Relaxed structures: GeC

The crystal structure of GeC was changed from Imm2 to rocksalt or NiAs type. The composition was held, and the atoms and the lattice relaxed within each structure's symmetry.

GeC (Imm2), unstable to distortion according to a learned potential, relaxed in r2SCAN+D3(BJ) (VASP) (doubtful):
{"group": "Imm2", "cell": {"a": 3.226, "b": 13.401, "c": 5.612}, "sites": [["C", "2b", 0, 0.5, 0.5584], ["C", "2b", 0, 0.5, 0.8078], ["C", "4d", 0, 0.2464, 0.1501], ["Ge", "2a", 0, 0, 0.4796], ["Ge", "2a", 0, 0, 0.8871], ["Ge", "4d", 0, 0.245, 0.4834]]}

GeC (Imm2), unstable to distortion according to a learned potential, relaxed in rev-vdW-DF2 (VASP):
{"group": "Imm2", "cell": {"a": 3.25, "b": 13.187, "c": 5.649}, "sites": [["C", "2b", 0, 0.5, 0.5723], ["C", "2b", 0, 0.5, 0.8198], ["C", "4d", 0, 0.2444, 0.1367], ["Ge", "2a", 0, 0, 0.4918], ["Ge", "2a", 0, 0, 0.9013], ["Ge", "4d", 0, 0.243, 0.4706]]}

GeC (Fm-3m), relaxed in r2SCAN+D3(BJ) (VASP):
{"group": "Fm-3m", "cell": {"a": 4.329}, "sites": [["C", "4b", 0, 0, 0.5], ["Ge", "4a", 0, 0, 0]]}

GeC (Fm-3m), relaxed in rev-vdW-DF2 (VASP):
{"group": "Fm-3m", "cell": {"a": 4.38}, "sites": [["C", "4b", 0, 0, 0.5], ["Ge", "4a", 0, 0, 0]]}

GeC (P63/mmc), unstable to distortion according to a learned potential, relaxed in r2SCAN+D3(BJ) (VASP):
{"group": "P6_3/mmc", "cell": {"a": 3.043, "c": 5.162}, "sites": [["C", "2c", "1/3", "2/3", 0.25], ["Ge", "2a", 0, 0, 0]]}

GeC (P63/mmc), unstable to distortion according to a learned potential, relaxed in rev-vdW-DF2 (VASP):
{"group": "P6_3/mmc", "cell": {"a": 3.072, "c": 5.251}, "sites": [["C", "2c", "1/3", "2/3", 0.25], ["Ge", "2a", 0, 0, 0]]}
